Relaxed structures: Ge3Si

One point defect at a time was put into Ge3Si: Ge vacancy (site 6 of 9); Ge vacancy (site 9 of 9); Si interstitial. The perfect cell has 36 atoms. Its lattice was held, and the atoms relaxed.

Ge3Si (Cm), relaxed in PBEsol (GPAW):
{"group": "Cm", "cell": {"a": 13.17, "b": 3.982, "c": 11.222, "beta": 115.18}, "sites": [["Ge", "2a", 0.0004, 0, 0.0056], ["Ge", "2a", 0.1638, 0, 0.4568], ["Ge", "2a", 0.1645, 0.5, 0.3297], ["Ge", "2a", 0.1662, 0.5, 0.8339], ["Ge", "2a", 0.1691, 0, 0.9632], ["Ge", "2a", 0.333, 0, 0.6655], ["Ge", "2a", 0.3347, 0.5, 0.7931], ["Ge", "2a", 0.3351, 0.5, 0.2899], ["Ge", "2a", 0.4998, 0, 0.6206], ["Si", "2a", 0.3366, 0, 0.1676], ["Si", "2a", 0.4976, 0, 0.126], ["Si", "2a", 0.499, 0.5, 0.498]]}

A neutral Ge vacancy (site 6 of 9) in Ge3Si (Cm), 36-atom cell, relaxed in PBEsol (GPAW):
35
Lattice="-6.585 -5.9723 -0.0045 -6.585 5.9723 -0.0045 4.7822 0 -10.1522" pbc="T T T"
Ge -8.228 0 -10.073
Ge 2.462 0 -9.768
Ge -4.289 -1.927 -9.716
Ge -4.289 1.927 -9.716
Ge -4.779 -3.992 -8.47
Ge -4.779 3.992 -8.47
Ge -5.244 0 -8.377
Ge -0.62 -2.051 -8.028
Ge -0.62 2.051 -8.028
Ge -7.651 -1.724 -6.924
Ge -7.651 1.724 -6.924
Ge -1.259 0 -6.779
Ge -3.709 0 -6.362
Ge -3.521 -4.01 -6.342
Ge -3.521 4.01 -6.342
Si -4.149 -2.001 -5.072
Si -10.759 0 -5.089
Si -4.149 2.001 -5.072
Ge -6.541 -1.988 -4.703
Ge 0.02 0 -4.665
Ge -6.541 1.988 -4.703
Ge -7.176 -3.991 -3.36
Ge -7.143 0 -3.36
Ge -7.176 3.991 -3.36
Ge -3.019 -1.992 -2.939
Ge -9.615 0 -2.95
Ge -3.019 1.992 -2.939
Si -3.639 -3.975 -1.683
Si -3.606 0 -1.69
Si -3.639 3.975 -1.683
Si -5.943 0 -1.265
Si -5.966 -3.979 -1.247
Si -5.966 3.979 -1.247
Ge -6.6 -1.966 -0.024
Ge -6.6 1.966 -0.024

A neutral Ge vacancy (site 9 of 9) in Ge3Si (Cm), 36-atom cell, relaxed in PBEsol (GPAW):
35
Lattice="-6.585 -5.9723 -0.0045 -6.585 5.9723 -0.0045 4.7822 0 -10.1522" pbc="T T T"
Ge 2.399 -0.008 -9.853
Ge -4.186 1.999 -9.857
Ge -4.205 -1.991 -9.804
Ge -4.771 -3.978 -8.471
Ge -4.771 -0.003 -8.471
Ge -4.77 3.982 -8.499
Ge -7.186 0.015 -8.061
Ge -0.601 1.976 -8.056
Ge -0.626 -1.991 -8.047
Ge -7.754 -1.991 -6.769
Ge -1.209 0.003 -6.722
Ge -7.794 1.987 -6.726
Ge -3.606 3.982 -6.316
Ge -3.636 -3.962 -6.236
Ge -3.636 -0.02 -6.236
Si -4.23 2.022 -5.042
Si -4.23 5.941 -5.042
Si -4.058 -1.991 -4.847
Ge -6.47 -1.991 -4.645
Ge -0.046 -0.091 -4.556
Ge -6.631 2.082 -4.56
Ge -7.159 -3.976 -3.372
Ge -7.159 -0.005 -3.372
Ge -1.076 -1.991 -3.226
Ge -9.604 0.009 -2.956
Ge -3.019 1.982 -2.951
Si -3.538 -3.876 -1.831
Si -3.538 -0.106 -1.831
Si -3.674 3.982 -1.71
Si -6.024 3.982 -1.367
Si -5.872 -3.953 -1.33
Si -5.872 -0.029 -1.33
Ge -6.54 -1.991 -0.08
Ge -13.102 0.003 -0.09
Ge -6.517 1.988 -0.085

A neutral Si interstitial in Ge3Si (Cm), 36-atom cell, relaxed in PBEsol (GPAW):
37
Lattice="-6.585 -5.9723 -0.0045 -6.585 5.9723 -0.0045 4.7822 0 -10.1522" pbc="T T T"
Ge -4.178 -1.933 -9.814
Ge -4.179 2.041 -9.814
Ge 2.453 0.054 -9.746
Ge -4.76 -3.914 -8.504
Ge 1.824 -1.95 -8.499
Ge -4.758 0.054 -8.521
Ge -0.58 -1.933 -8.114
Ge -7.157 0.054 -8.115
Ge -0.58 2.041 -8.114
Ge -1.182 -3.928 -6.845
Ge -7.767 -1.936 -6.849
Ge -1.154 0.054 -6.827
Ge -3.582 -3.957 -6.357
Ge -3.56 0.054 -6.378
Ge -3.582 4.064 -6.357
Si -4.199 -5.919 -5.116
Si -4.158 -1.958 -5.098
Si -4.159 2.065 -5.098
Ge -6.574 -1.963 -4.709
Ge 0.037 0.054 -4.702
Ge -6.574 2.071 -4.709
Si -4.814 0.053 -3.786
Ge -7.13 -3.946 -3.383
Ge -0.545 -1.918 -3.379
Ge -7.32 0.054 -3.377
Ge -9.76 0.054 -2.954
Ge -2.976 -1.97 -2.939
Ge -2.976 2.077 -2.94
Si -3.639 -3.928 -1.695
Si -10.224 -1.937 -1.699
Si -3.579 0.054 -1.662
Si -5.936 -3.927 -1.307
Si -5.937 0.054 -1.317
Si -5.936 4.035 -1.307
Ge -6.516 -5.919 -0.102
Ge -6.547 -1.939 -0.106
Ge -6.547 2.047 -0.106
